Relaxed structures: Zr3NbO8

One point defect at a time was put into Zr3NbO8: O vacancy (site 2 of 6); Zr vacancy (site 2 of 2). The perfect cell has 24 atoms. Its lattice was held, and the atoms relaxed.

Zr3NbO8 (Pmm2), relaxed in LDA (GPAW):
{"group": "Pmm2", "cell": {"a": 3.533, "b": 7.057, "c": 5.053}, "sites": [["Nb", "1b", 0, 0.5, 0.0007], ["O", "1c", 0.5, 0, 0.2084], ["O", "1c", 0.5, 0, 0.7074], ["O", "1d", 0.5, 0.5, 0.1898], ["O", "1d", 0.5, 0.5, 0.7061], ["O", "2g", 0, 0.2528, 0.2935], ["O", "2g", 0, 0.2542, 0.7983], ["Zr", "1a", 0, 0, 0.0023], ["Zr", "2h", 0.5, 0.2505, 0.5009]]}

A neutral O vacancy (site 2 of 6) in Zr3NbO8 (Pmm2), 24-atom cell, relaxed in LDA (GPAW):
23
Lattice="-3.5329 0 -5.0528 3.5329 0 -5.0528 0 -7.0569 0" pbc="T T T"
Zr 0 -0.009 -10.088
Nb 0 -3.526 -10.015
O 0 -5.249 -8.554
O 0 -1.764 -8.617
Zr -1.749 -1.771 -7.565
Zr 1.749 -1.771 -7.565
O -1.569 -3.577 -6.601
O 1.569 -3.577 -6.601
O -1.723 -7.049 -6.51
O 1.723 -7.049 -6.51
O 0 -1.81 -6.013
Nb 0 -3.795 -5.215
Zr 0 -0.053 -5.035
O -1.766 -3.455 -4.123
O 1.766 -3.455 -4.123
O -1.806 -7.028 -3.991
O 1.806 -7.028 -3.991
O 0 -5.213 -3.662
O 0 -1.563 -3.432
Zr -1.751 -5.323 -2.533
Zr 1.751 -5.323 -2.533
O 0 -5.232 -1.014
O 0 -1.856 -0.983

A neutral Zr vacancy (site 2 of 2) in Zr3NbO8 (Pmm2), 24-atom cell, relaxed in LDA (GPAW):
23
Lattice="-3.5329 0 -5.0528 3.5329 0 -5.0528 0 -7.0569 0" pbc="T T T"
O -0.097 -1.861 -8.673
O -0.381 -4.63 -8.625
Zr -1.766 -1.752 -7.51
Zr -1.766 -5.42 -7.417
O -1.766 -3.56 -6.5
O 1.766 -3.62 -6.486
O -1.766 -0.153 -6.4
O 1.766 -0.182 -6.283
O -0.054 -1.897 -6.149
O -0.244 -5.386 -5.878
Nb -3.374 -3.681 -5.067
Nb -0.159 -3.681 -5.067
O 1.766 -3.107 -5.133
Zr 0.04 -0.207 -5.035
Zr 3.493 -0.207 -5.035
O -1.766 -3.344 -4.087
O -1.766 -0.168 -3.938
O 1.766 -6.978 -3.816
O 0.381 -4.63 -3.573
O 0.097 -1.861 -3.62
Zr -1.766 -1.675 -2.532
O 0.054 -1.897 -1.096
O 0.244 -5.386 -0.826
